Relaxed structures: La3Pd3Ge

Films of La3Pd3Ge with (010) faces were cut to different thicknesses. Each has the bulk's composition, and bare surfaces. Indices refer to the conventional cell of the ordered crystal (Imm2). The in-plane lattice was held at the bulk's, and all atoms relaxed.

La3Pd3Ge (Imm2), relaxed in PBEsol:
{"group": "Imm2", "cell": {"a": 4.131, "b": 4.302, "c": 18.754}, "sites": [["Ge", "2b", 0, 0.5, 0.383], ["La", "2a", 0, 0, 0.0011], ["La", "2a", 0, 0, 0.6368], ["La", "2b", 0, 0.5, 0.8189], ["Pd", "2a", 0, 0, 0.1625], ["Pd", "2a", 0, 0, 0.4619], ["Pd", "2b", 0, 0.5, 0.2517]]}

The (010) surface of La3Pd3Ge (Imm2), 4.3 Å film, relaxed in r2SCAN:
14
Lattice="19.0741 0 0 0 4.1869 0 0 0 15.1509" pbc="T T F"
La 9.761 2.093 6.009
Pd 6.783 2.093 6.125
Ge 11.991 0 6.184
La 2.927 0 6.817
Pd 0.472 2.093 7.115
La 16.471 2.093 7.091
Pd 14.234 0 7.371
Pd 4.697 2.093 7.779
Pd 10.009 0 8.036
La 6.934 0 8.06
La 12.464 2.093 8.333
Pd 16.32 0 9.026
Ge 2.454 2.093 8.967
La 0.224 0 9.142

The (010) surface of La3Pd3Ge (Imm2), 4.3 Å film, relaxed in PBEsol:
14
Lattice="18.7542 0 0 0 4.1315 0 0 0 15.1509" pbc="T T F"
La 9.519 2.066 5.98
Ge 11.813 0 6.067
Pd 6.64 2.066 6.151
La 2.892 0 6.848
La 16.204 2.066 7.067
Pd 0.534 2.066 7.202
Pd 13.986 0 7.317
Pd 4.608 2.066 7.834
Pd 9.912 0 7.949
La 6.827 0 8.084
La 12.269 2.066 8.303
Pd 16.017 0 9
Ge 2.436 2.066 9.084
La 0.142 0 9.17

The (010) surface of La3Pd3Ge (Imm2), 6.5 Å film, relaxed in r2SCAN:
21
Lattice="19.0741 0 0 0 4.1869 0 0 0 17.3018" pbc="T T F"
Ge 11.64 0 6.328
La 9.499 2.093 6.305
Pd 6.585 2.093 6.529
Pd 0.964 2.093 6.648
La 16.063 2.093 6.626
La 3.629 0 6.751
Pd 14.075 0 7.013
La 0.136 0 8.651
La 7.147 0 8.651
Pd 10.065 0 8.651
Pd 16.228 0 8.651
Ge 2.446 2.093 8.651
Pd 4.904 2.093 8.651
La 12.545 2.093 8.651
Pd 14.075 0 10.288
La 3.629 0 10.551
Pd 0.964 2.093 10.654
La 16.063 2.093 10.676
Pd 6.585 2.093 10.773
Ge 11.64 0 10.973
La 9.499 2.093 10.996

The (010) surface of La3Pd3Ge (Imm2), 6.5 Å film, relaxed in PBEsol:
21
Lattice="18.7542 0 0 0 4.1315 0 0 0 17.3018" pbc="T T F"
Ge 11.462 0 6.333
La 9.296 2.066 6.386
Pd 6.462 2.066 6.542
La 15.871 2.066 6.631
Pd 0.881 2.066 6.669
La 3.552 0 6.755
Pd 13.873 0 6.988
La 0.118 0 8.651
La 6.996 0 8.651
Pd 9.932 0 8.651
Pd 15.957 0 8.651
Ge 2.375 2.066 8.651
Pd 4.805 2.066 8.651
La 12.415 2.066 8.651
Pd 13.873 0 10.314
La 3.552 0 10.547
Pd 0.881 2.066 10.633
La 15.871 2.066 10.67
Pd 6.462 2.066 10.759
La 9.296 2.066 10.916
Ge 11.462 0 10.969

The (010) surface of La3Pd3Ge (Imm2), 8.6 Å film, relaxed in r2SCAN:
28
Lattice="19.0741 0 0 0 4.1869 0 0 0 19.4526" pbc="T T F"
Ge 11.704 0 6.272
La 9.52 2.093 6.308
Pd 14.204 0 6.506
La 16.368 2.093 6.523
Pd 6.552 2.093 6.6
Pd 0.742 2.093 6.8
La 3.373 0 6.923
Pd 10.226 0 8.45
La 13.019 2.093 8.462
La 7.04 0 8.609
Pd 15.985 0 8.592
Pd 4.756 2.093 8.616
La 19.061 0 8.698
Ge 2.265 2.093 8.893
Ge 11.802 0 10.56
Pd 14.293 0 10.837
La 9.524 2.093 10.755
La 16.577 2.093 10.843
Pd 6.448 2.093 10.861
La 3.482 0 10.99
Pd 0.689 2.093 11.002
La 12.911 2.093 12.53
Pd 10.279 0 12.652
La 6.831 0 12.93
Pd 16.089 0 12.853
Pd 4.667 2.093 12.947
La 19.057 0 13.145
Ge 2.167 2.093 13.181

The (010) surface of La3Pd3Ge (Imm2), 8.6 Å film, relaxed in PBEsol:
28
Lattice="18.7542 0 0 0 4.1315 0 0 0 19.4526" pbc="T T F"
Ge 11.534 0 6.25
La 9.326 2.066 6.338
Pd 13.999 0 6.541
Pd 6.427 2.066 6.611
La 16.137 2.066 6.562
La 3.293 0 6.941
Pd 0.721 2.066 6.854
Pd 10.062 0 8.413
La 12.835 2.066 8.483
La 6.903 0 8.603
Pd 15.727 0 8.619
Pd 4.665 2.066 8.631
La 18.718 0 8.752
Ge 2.206 2.066 8.939
Ge 11.583 0 10.513
La 9.341 2.066 10.701
Pd 14.042 0 10.822
Pd 6.35 2.066 10.833
La 16.28 2.066 10.849
La 3.458 0 10.97
Pd 0.685 2.066 11.04
La 12.67 2.066 12.512
Pd 10.098 0 12.599
Pd 15.805 0 12.841
La 6.76 0 12.89
Pd 4.622 2.066 12.912
La 18.703 0 13.115
Ge 2.157 2.066 13.203

The (010) surface of La3Pd3Ge (Imm2), 10.8 Å film, relaxed in r2SCAN:
35
Lattice="19.0741 0 0 0 4.1869 0 0 0 21.6035" pbc="T T F"
La 9.544 2.093 6.31
Ge 11.682 0 6.368
Pd 6.644 2.093 6.457
La 16.244 2.093 6.618
Pd 14.128 0 6.738
Pd 0.809 2.093 6.693
La 3.395 0 6.754
La 7.048 0 8.523
Pd 4.838 2.093 8.456
La 0.044 0 8.634
Pd 10.146 0 8.553
Pd 16.018 0 8.672
Ge 2.363 2.093 8.742
La 12.847 2.093 8.655
La 3.647 0 10.802
Ge 11.661 0 10.802
Pd 14.204 0 10.802
Pd 0.843 2.093 10.802
Pd 6.39 2.093 10.802
La 9.449 2.093 10.802
La 16.431 2.093 10.802
Pd 16.018 0 12.932
Ge 2.363 2.093 12.862
La 12.847 2.093 12.949
La 0.044 0 12.97
La 7.048 0 13.08
Pd 10.146 0 13.05
Pd 4.838 2.093 13.147
La 3.395 0 14.849
Pd 14.128 0 14.866
Pd 0.809 2.093 14.911
La 16.244 2.093 14.986
Pd 6.644 2.093 15.146
Ge 11.682 0 15.235
La 9.544 2.093 15.294

The (010) surface of La3Pd3Ge (Imm2), 10.8 Å film, relaxed in PBEsol:
35
Lattice="18.7542 0 0 0 4.1315 0 0 0 21.6035" pbc="T T F"
Ge 11.507 0 6.363
La 9.337 2.066 6.401
Pd 6.516 2.066 6.513
La 15.996 2.066 6.637
Pd 0.796 2.066 6.717
La 3.343 0 6.791
Pd 13.92 0 6.769
Pd 4.737 2.066 8.508
La 0.019 0 8.635
La 6.915 0 8.572
Pd 10.002 0 8.565
Pd 15.765 0 8.693
La 12.67 2.066 8.685
Ge 2.288 2.066 8.778
La 3.577 0 10.802
Ge 11.477 0 10.802
Pd 13.984 0 10.802
Pd 0.769 2.066 10.802
Pd 6.296 2.066 10.802
La 9.287 2.066 10.802
La 16.173 2.066 10.802
Ge 2.288 2.066 12.825
Pd 15.765 0 12.91
La 12.67 2.066 12.918
La 0.019 0 12.968
La 6.915 0 13.032
Pd 10.002 0 13.039
Pd 4.737 2.066 13.096
La 3.343 0 14.812
Pd 13.92 0 14.835
Pd 0.796 2.066 14.886
La 15.996 2.066 14.967
Pd 6.516 2.066 15.09
Ge 11.507 0 15.24
La 9.337 2.066 15.203
